Relaxed structures: YAu4Sn

Films of YAu4Sn were cut with (110) or (101) faces. Each has the bulk's composition, and bare surfaces. The in-plane lattice was held at the bulk's, and all atoms relaxed.

The (110) surface of YAu4Sn (P4/mmm), 10.3 Å film, relaxed in r2SCAN:
24
Lattice="8.9637 0 0 0 5.2424 0 0 0 20.7615" pbc="T T F"
Y 0 2.621 6.371
Au 1.505 0 6.532
Sn 4.482 0 6.538
Au 7.459 0 6.532
Au 2.966 2.621 6.452
Au 5.998 2.621 6.452
Y 0 0 9.059
Au 3.02 0 9.143
Au 5.944 0 9.143
Au 1.481 2.621 9.07
Sn 4.482 2.621 9.052
Au 7.483 2.621 9.07
Au 3.02 2.621 11.619
Au 5.944 2.621 11.619
Au 1.481 0 11.692
Sn 4.482 0 11.71
Au 7.483 0 11.692
Y 0 2.621 11.702
Au 1.505 2.621 14.229
Sn 4.482 2.621 14.224
Au 7.459 2.621 14.229
Au 2.966 0 14.309
Au 5.998 0 14.309
Y 0 0 14.39

The (110) surface of YAu4Sn (P4/mmm), 10.3 Å film, relaxed in PBEsol:
24
Lattice="8.9087 0 0 0 5.1743 0 0 0 20.7615" pbc="T T F"
Y 0 2.587 6.393
Au 2.952 2.587 6.527
Au 5.956 2.587 6.527
Au 1.498 0 6.604
Sn 4.454 0 6.598
Au 7.411 0 6.604
Y 0 0 9.085
Au 1.468 2.587 9.059
Sn 4.454 2.587 9.066
Au 7.441 2.587 9.059
Au 2.988 0 9.181
Au 5.921 0 9.181
Au 2.988 2.587 11.58
Au 5.921 2.587 11.58
Au 1.468 0 11.702
Sn 4.454 0 11.695
Au 7.441 0 11.702
Y 0 2.587 11.676
Au 2.952 0 14.235
Au 5.956 0 14.235
Au 1.498 2.587 14.158
Sn 4.454 2.587 14.163
Au 7.411 2.587 14.158
Y 0 0 14.369

The (101) surface of YAu4Sn (P4/mmm), 13.5 Å film, relaxed in r2SCAN:
24
Lattice="9.7 0 0 0 3.7069 0 0 0 25.4068" pbc="T T F"
Au 5.558 0 6.64
Au 0.737 1.853 6.68
Y 8.409 0 7.464
Sn 3.57 1.853 7.59
Au 6.339 1.853 8.68
Au 1.468 0 8.871
Au 4.204 0 9.811
Au 9.044 1.853 9.841
Y 6.942 0 10.98
Sn 2.117 1.853 11.061
Au 9.667 0 12.116
Au 4.834 1.853 12.094
Au 2.732 0 13.291
Au 7.566 1.853 13.313
Sn 0.583 1.853 14.346
Y 5.458 0 14.427
Au 8.195 0 15.595
Au 3.356 1.853 15.566
Au 1.232 0 16.535
Au 6.061 1.853 16.727
Sn 8.83 1.853 17.817
Y 3.991 0 17.943
Au 1.963 1.853 18.727
Au 6.842 0 18.766

The (101) surface of YAu4Sn (P4/mmm), 13.5 Å film, relaxed in PBEsol:
24
Lattice="9.6308 0 0 0 3.6588 0 0 0 25.4068" pbc="T T F"
Au 5.435 0 6.735
Au 0.688 1.829 6.766
Y 8.272 0 7.509
Sn 3.448 1.829 7.649
Au 6.233 1.829 8.74
Au 1.394 0 8.911
Au 4.144 0 9.86
Au 8.94 1.829 9.852
Y 6.87 0 11
Sn 2.077 1.829 11.08
Au 9.584 0 12.102
Au 4.781 1.829 12.113
Au 2.727 0 13.305
Au 7.53 1.829 13.294
Sn 0.603 1.829 14.327
Y 5.441 0 14.407
Au 8.167 0 15.547
Au 3.371 1.829 15.554
Au 1.287 0 16.496
Au 6.079 1.829 16.667
Sn 8.864 1.829 17.757
Y 4.04 0 17.897
Au 1.993 1.829 18.641
Au 6.876 0 18.672
